Tetragonal LuSbO4 from first principles

This crystal was derived from LuVO4 (I41/a) by replacing V by Bi, then replacing Bi by Sb.

Method
HSE06: hybrid DFT (our DFT code), gave the structure
r2SCAN: meta-GGA DFT (our DFT code), relaxed for itself
DSH+SOC: dielectric-dependent hybrid DFT (our DFT code), at the HSE06 geometry

Computing times, on virtual CPUs of a shared AMD EPYC server
Method | k-points | One run
HSE06 (our DFT code) | 5×5×5 | 76 s on 2 CPUs
r2SCAN (our DFT code) | 5×5×5 | 45 s on 1 CPU
r2SCAN+D3(BJ) (our DFT code) | 5×5×5 | 22 s on 1 CPU
DSH+SOC (our DFT code) | 3×3×3 | 6.3 min on 2 CPUs
HSE06+BSE (VASP) | 5×5×5 | not given
One run is the wall time to compute the 12-atom cell from scratch, at fixed geometry with those k-points, plus any analysis of its bands, orbitals and charges, which differs between methods. One run of DSH+SOC (our DFT code) leaves out the run for its permittivity. The time of a method with +BSE in its name includes its semilocal bands and screening, but not the run whose gap it borrows.

A machine-learned potential finds that this structure, once disturbed, distorts and gains at least 22 meV per atom. DSH is the doubly screened hybrid on PBE, with full exact exchange at short range, a share 1/ε∞ at long range, and a range that follows from the valence electrons' density. By the cell's electronic permittivity in r2SCAN, 1/ε∞ is 23.9%.

Structure
The crystal is tetragonal (I41/a). Its primitive cell in fractional coordinates:
a, b, c = 5.151, 5.151, 6.585 Å; α, β, γ = 113.03°, 113.03°, 90°
O 0.4051 0.8439 0.1776
O 0.3449 0.4061 0.3224
O 0.5939 0.0225 0.6776
O 0.1561 0.2275 0.8224
O 0.7725 0.3336 0.1776
O 0.9775 0.9164 0.3224
O 0.0836 0.6551 0.6776
O 0.6664 0.5949 0.8224
Sb 0.25 0.75 0.5
Sb 0.5 0.5 0
Lu 0.75 0.25 0.5
Lu 0 0 0

Lu has 8 O at 2.28 to 2.37 Å; Sb has 4 O at 1.89 Å.

Properties
Property | HSE06 | r2SCAN | DSH+SOC
Band gap (eV) | 4.32 | 3.05 | 5.65
Formation energy (eV/atom) | −2.377 | −2.546 | n/a
Volume per atom (Å³) | 12.13 | 12.09 | n/a
Harmonic-mean electron mass (m_e) | 0.371 | 0.370 | n/a

Excitons were added by the Bethe-Salpeter equation (HSE06+BSE, in VASP), on r2SCAN bands moved rigidly to the gap of HSE06. The equation's k-mesh and limited bands can put its refractive index 5% off, or 10% near the absorption edge. HSE06's gap is often 1 to 3 eV too narrow in a wide-gap crystal, and about 1 eV in a thin film, which puts the excitons too low by as much, and an index up to 15% too high. In HSE06+BSE, the mean refractive index at 589 nm is 2.09.

Stability
At 0 K, PBEsol in our DFT code finds it unstable against strain, though r2SCAN+D3(BJ) in our DFT code finds no imaginary vibration at the zone centre.